Relaxed structures: Mn2BiBr

In Mn2BiBr, every Mn atom was replaced by Ca, Cu or Cd. Each began in the structure of Mn2BiBr, and the atoms and the lattice relaxed within its symmetry.

Cd2BiBr (P-6m2), held on the lattice of Mn2BiBr, relaxed in PBE (GPAW):
{"group": "P-6m2", "cell": {"a": 4.192, "c": 6.578}, "sites": [["Bi", "1f", "2/3", "1/3", 0.5], ["Br", "1a", 0, 0, 0], ["Cd", "2h", "1/3", "2/3", 0.2575]]}
